Relaxed structures: Nb7C2N5

The C and N atoms of Nb7C2N5 were arranged in different patterns on the sites that they share. All patterns used one cell of 14 atoms with 7 of these sites, and the atoms and the lattice relaxed.

Nb7C2N5 (Immm), Immm order with 48% unlike pairs, unstable to distortion according to a learned potential, relaxed in PBEsol (VASP):
{"group": "Immm", "cell": {"a": 3.112, "b": 4.393, "c": 21.834}, "sites": [["C", "4i", 0, 0, 0.3582], ["N", "2c", 0, 0, 0.5], ["N", "4i", 0, 0, 0.0714], ["N", "4i", 0, 0, 0.2151], ["Nb", "2b", 0, 0.5, 0.5], ["Nb", "4j", 0, 0.5, 0.0729], ["Nb", "4j", 0, 0.5, 0.2099], ["Nb", "4j", 0, 0.5, 0.3567]]}

Nb7C2N5 (Immm), Immm order with 43% unlike pairs, unstable to distortion according to a learned potential, relaxed in r2SCAN (VASP):
{"group": "Immm", "cell": {"a": 3.123, "b": 4.398, "c": 22.227}, "sites": [["C", "4i", 0, 0, 0.4301], ["N", "2a", 0, 0, 0], ["N", "4i", 0, 0, 0.1464], ["N", "4i", 0, 0, 0.2897], ["Nb", "2d", 0, 0.5, 0], ["Nb", "4j", 0, 0.5, 0.1371], ["Nb", "4j", 0, 0.5, 0.28], ["Nb", "4j", 0, 0.5, 0.4257]]}

Nb7C2N5 (Immm), Immm order with 43% unlike pairs, unstable to distortion according to a learned potential, relaxed in PBEsol (VASP):
{"group": "Immm", "cell": {"a": 3.105, "b": 4.377, "c": 21.953}, "sites": [["C", "4i", 0, 0, 0.4296], ["N", "2a", 0, 0, 0], ["N", "4i", 0, 0, 0.1458], ["N", "4i", 0, 0, 0.2888], ["Nb", "2d", 0, 0.5, 0], ["Nb", "4j", 0, 0.5, 0.1386], ["Nb", "4j", 0, 0.5, 0.281], ["Nb", "4j", 0, 0.5, 0.4262]]}

Nb7C2N5 (Immm), Immm order with 29% unlike pairs, unstable to distortion according to a learned potential, relaxed in r2SCAN (VASP):
{"group": "Immm", "cell": {"a": 3.157, "b": 4.423, "c": 21.883}, "sites": [["C", "4i", 0, 0, 0.2136], ["N", "2c", 0, 0, 0.5], ["N", "4i", 0, 0, 0.0713], ["N", "4i", 0, 0, 0.3593], ["Nb", "2b", 0, 0.5, 0.5], ["Nb", "4j", 0, 0.5, 0.0668], ["Nb", "4j", 0, 0.5, 0.2171], ["Nb", "4j", 0, 0.5, 0.3556]]}

Nb7C2N5 (Immm), Immm order with 29% unlike pairs, unstable to distortion according to a learned potential, relaxed in PBEsol (VASP):
{"group": "Immm", "cell": {"a": 3.125, "b": 4.393, "c": 21.719}, "sites": [["C", "4i", 0, 0, 0.2136], ["N", "2c", 0, 0, 0.5], ["N", "4i", 0, 0, 0.0706], ["N", "4i", 0, 0, 0.3584], ["Nb", "2b", 0, 0.5, 0.5], ["Nb", "4j", 0, 0.5, 0.0693], ["Nb", "4j", 0, 0.5, 0.2161], ["Nb", "4j", 0, 0.5, 0.3569]]}
